Tetragonal GePtO4 from first principles

This crystal was built from TiPtO4 (I41md) by replacing Ti by Ge.

Method
Structure relaxed by r2SCAN in our DFT code. Also run on that structure: the hybrid HSE06 (VASP). Relaxed separately: PBEsol (our DFT code) and the machine-learned potential SevenNet-l3i5.

Computing times, on virtual CPUs of a shared AMD EPYC server
Method | k-points | One run
r2SCAN (our DFT code) | 7×7×7 | 81 s on 1 CPU
PBEsol (our DFT code) | 7×7×7 | 49 s on 1 CPU
r2SCAN (our DFT code, second run) | 7×7×7 | 40 s on 1 CPU
HSE06 (VASP) | 6×6×6 | not given
SevenNet-l3i5 | n/a | under 1 s on 1 CPU
One run is the wall time to compute the 12-atom cell from scratch, at fixed geometry with those k-points, plus any analysis of its bands, orbitals and charges, which differs between methods. HSE06 (VASP) takes its exact exchange from every second k-point along each axis.

The HSE06 k-mesh misses a band edge, which was reached by a step of 0.08 eV along the r2SCAN bands. Spin-orbit coupling is left out of the properties listed below, though the crystal holds Pt.

Structure
The crystal is tetragonal, I41md (No. 109), with a = 6.335 Å, c = 6.047 Å. Its sites are O 8b (0.194, 0, 0.010), 8b (0.188, 0, 0.485); Ge 4a (0, 0, 0.244); Pt 4a (0, 0, 0.747). Ge has 6 O at 1.87 to 1.94 Å; Pt has 6 O at 1.98 to 2.01 Å.

Stability
At 0 K, r2SCAN finds no imaginary vibration at the zone centre, though PBEsol finds it unstable, with imaginary vibration at the zone centre (down to 32i cm⁻¹).

Properties
Band gap (eV): r2SCAN gives 1.36, HSE06 gives 2.77, PBEsol gives 0.83
Formation energy (eV/atom): r2SCAN gives −1.221, PBEsol gives −1.159
Volume per atom (Å³): r2SCAN gives 10.11, PBEsol gives 10.13, SevenNet-l3i5 gives 10.66
Harmonic-mean electron mass (m_e): r2SCAN gives 0.461, PBEsol gives 0.441
Harmonic-mean hole mass (m_e): r2SCAN gives 1.84, PBEsol gives 1.79
Highest TO phonon at Γ (cm⁻¹): r2SCAN gives 841, PBEsol gives 818, SevenNet-l3i5 gives 747

In r2SCAN the gap is indirect; the valence edge is mainly O p and Pt d.